Sc4InGeC2 (P-6m2)

The starting structure is a calculated one from the Open Quantum Materials Database.

We optimised the atoms and lattice with plane-wave r2SCAN in our DFT code, keeping the symmetry. For comparison we relaxed it with the hybrid HSE06 (our DFT code), PBEsol (our DFT code) and the machine-learned potential SevenNet-l3i5.

Computing times, on virtual CPUs of a shared AMD EPYC server
Method | k-points | One run
r2SCAN (our DFT code) | 14×14×3 | 87 s on 1 CPU
r2SCAN (VASP) | 14×14×3 | not given
PBEsol (our DFT code) | 14×14×3 | 42 s on 1 CPU
r2SCAN+SOC (our DFT code) | 14×14×3 | 98 s on 2 CPUs
r2SCAN-L (VASP) | 14×14×3 | not given
HSE06 (our DFT code) | 11×11×3 | 67 s on 6 CPUs
HSE12s (our DFT code) | 11×11×3 | 82 s on 6 CPUs
SevenNet-l3i5 | n/a | under 1 s on 1 CPU
One run is the wall time to compute the 8-atom cell from scratch, at fixed geometry with those k-points, plus any analysis of its bands, orbitals and charges, which differs between methods.

The formation energy's elemental references include diamond-cubic C. HSE06 tends to make a metal's bands too wide and its moments too large, so a GGA is often nearer to measurement. The density of states is a broadened average over interpolated bands, and can be 20% or more from the value at the Fermi level itself.

data_Sc4InGeC2
_symmetry_space_group_name_H-M 'P-6m2'
_symmetry_Int_Tables_number 187
_cell_length_a 3.333
_cell_length_b 3.333
_cell_length_c 14.638
_cell_angle_alpha 90
_cell_angle_beta 90
_cell_angle_gamma 120
loop_
_atom_site_label
_atom_site_fract_x
_atom_site_fract_y
_atom_site_fract_z
C1 0.3333 0.6667 0.2619
Sc1 0.6667 0.3333 0.3464
Sc2 0 0 0.1786
Ge1 0 0 0.5
In1 0.6667 0.3333 0

Property | r2SCAN | HSE06 | PBEsol | SevenNet-l3i5
Formation energy (eV/atom) | −0.762 | −0.742 | −0.653 | −0.635
Volume per atom (Å³) | 17.60 | 17.57 | 17.14 | 17.73
Bulk modulus (GPa) | n/a | n/a | 98 | 92
Density of states at E_F (states/eV per atom) | 0.33 | 0.19 | 0.49 | n/a
Shear modulus (GPa) | n/a | n/a | 63 | 52
Debye temperature from elasticity (K) | n/a | n/a | 468 | 427
Highest phonon at Γ (cm⁻¹) | n/a | n/a | 552 | 533

It has no band gap in r2SCAN, and the states at the Fermi level are mainly Sc d and In p. It has none in HSE06 or HSE12s either.

At 0 K, PBEsol finds an imaginary vibration in a supercell of 400 atoms, which may only come from too few k-points.